Relaxed structures: MgPt2Ga

One point defect at a time was put into MgPt2Ga: Mg vacancy; Pt vacancy; Pt interstitial. The perfect cell has 32 atoms. Its lattice was held, and the atoms relaxed.

MgPt2Ga (P63/mmc), relaxed in PBEsol:
{"group": "P6_3/mmc", "cell": {"a": 4.24, "c": 8.448}, "sites": [["Ga", "2a", 0, 0, 0], ["Mg", "2d", "1/3", "2/3", 0.75], ["Pt", "4f", "1/3", "2/3", 0.0863]]}

A neutral Mg vacancy in MgPt2Ga (P63/mmc), 32-atom cell, relaxed in r2SCAN:
{"group": "P-6m2", "cell": {"a": 8.484, "c": 8.522}, "sites": [["Ga", "2h", "1/3", "2/3", 0.2462], ["Ga", "6n", 0.3311, 0.1655, 0.2443], ["Mg", "1f", "2/3", "1/3", 0.5], ["Mg", "3j", 0.5009, 0.0019, 0], ["Mg", "3k", 0.1664, 0.3328, 0.5], ["Pt", "2g", 0, 0, 0.334], ["Pt", "2i", "2/3", "1/3", 0.1639], ["Pt", "6n", 0.1671, 0.3342, 0.1615], ["Pt", "6n", 0.5003, 0.0006, 0.3375]]}

A neutral Mg vacancy in MgPt2Ga (P63/mmc), 32-atom cell, relaxed in PBEsol:
{"group": "P-6m2", "cell": {"a": 8.48, "c": 8.448}, "sites": [["Ga", "2h", "1/3", "2/3", 0.247], ["Ga", "6n", 0.3312, 0.1656, 0.2438], ["Mg", "1f", "2/3", "1/3", 0.5], ["Mg", "3j", 0.5007, 0.0013, 0], ["Mg", "3k", 0.1661, 0.3322, 0.5], ["Pt", "2g", 0, 0, 0.3327], ["Pt", "2i", "2/3", "1/3", 0.1645], ["Pt", "6n", 0.1669, 0.3338, 0.1622], ["Pt", "6n", 0.5002, 0.0005, 0.3366]]}

A neutral Pt vacancy in MgPt2Ga (P63/mmc), 32-atom cell, relaxed in r2SCAN:
{"group": "P3m1", "cell": {"a": 8.484, "c": 8.522}, "sites": [["Ga", "1b", "1/3", "2/3", 0.5208], ["Ga", "1b", "1/3", "2/3", 0.9995], ["Ga", "3d", 0.3332, 0.1666, 0.4851], ["Ga", "3d", 0.3364, 0.1682, 0.9975], ["Mg", "1a", 0, 0, 0.2631], ["Mg", "1c", "2/3", "1/3", 0.7477], ["Mg", "3d", 0.0014, 0.5007, 0.2486], ["Mg", "3d", 0.1642, 0.3284, 0.7503], ["Pt", "1a", 0, 0, 0.93], ["Pt", "1c", "2/3", "1/3", 0.0849], ["Pt", "1c", "2/3", "1/3", 0.4074], ["Pt", "3d", 0.0015, 0.5008, 0.9109], ["Pt", "3d", 0.1637, 0.3275, 0.4199], ["Pt", "3d", 0.167, 0.3339, 0.0889], ["Pt", "3d", 0.5007, 0.0014, 0.5849]]}

A neutral Pt vacancy in MgPt2Ga (P63/mmc), 32-atom cell, relaxed in PBEsol:
{"group": "P3m1", "cell": {"a": 8.48, "c": 8.448}, "sites": [["Ga", "1b", "1/3", "2/3", 0.5217], ["Ga", "1b", "1/3", "2/3", 0.9983], ["Ga", "3d", 0.3321, 0.166, 0.4855], ["Ga", "3d", 0.3364, 0.1682, 0.9984], ["Mg", "1a", 0, 0, 0.2633], ["Mg", "1c", "2/3", "1/3", 0.7479], ["Mg", "3d", 0.0015, 0.5007, 0.2486], ["Mg", "3d", 0.1632, 0.3264, 0.7497], ["Pt", "1a", 0, 0, 0.9304], ["Pt", "1c", "2/3", "1/3", 0.0846], ["Pt", "1c", "2/3", "1/3", 0.4087], ["Pt", "3d", 0.0016, 0.5008, 0.9115], ["Pt", "3d", 0.1645, 0.3291, 0.4195], ["Pt", "3d", 0.1668, 0.3336, 0.0879], ["Pt", "3d", 0.5009, 0.0018, 0.5844]]}

A neutral Pt interstitial in MgPt2Ga (P63/mmc), 32-atom cell, relaxed in r2SCAN:
{"group": "P-6m2", "cell": {"a": 8.484, "c": 8.522}, "sites": [["Ga", "2i", "2/3", "1/3", 0.2019], ["Ga", "6n", 0.1649, 0.3299, 0.2486], ["Mg", "1b", 0, 0, 0.5], ["Mg", "1c", "1/3", "2/3", 0], ["Mg", "3j", 0.3206, 0.1603, 0], ["Mg", "3k", 0.0282, 0.5141, 0.5], ["Pt", "1f", "2/3", "1/3", 0.5], ["Pt", "2g", 0, 0, 0.1693], ["Pt", "2h", "1/3", "2/3", 0.3261], ["Pt", "6n", 0.0022, 0.5011, 0.1594], ["Pt", "6n", 0.3357, 0.1678, 0.3386]]}

A neutral Pt interstitial in MgPt2Ga (P63/mmc), 32-atom cell, relaxed in PBEsol:
{"group": "Amm2", "cell": {"a": 8.448, "b": 8.48, "c": 14.688}, "sites": [["Ga", "4c", 0.2513, 0, 0.0004], ["Ga", "4c", 0.3013, 0, 0.4988], ["Ga", "8f", 0.2507, 0.2475, 0.2479], ["Mg", "2a", 0, 0, 0.1654], ["Mg", "2a", 0, 0, 0.6792], ["Mg", "2b", 0.5, 0, 0.3255], ["Mg", "2b", 0.5, 0, 0.8321], ["Mg", "4d", 0, 0.2293, 0.9086], ["Mg", "4e", 0.5, 0.2402, 0.0854], ["Pt", "2a", 0, 0, 0.4988], ["Pt", "4c", 0.1622, 0, 0.3338], ["Pt", "4c", 0.1738, 0, 0.8321], ["Pt", "4c", 0.3299, 0, 0.1655], ["Pt", "4c", 0.3398, 0, 0.6667], ["Pt", "8f", 0.1622, 0.2474, 0.5812], ["Pt", "8f", 0.3398, 0.2482, 0.9148]]}
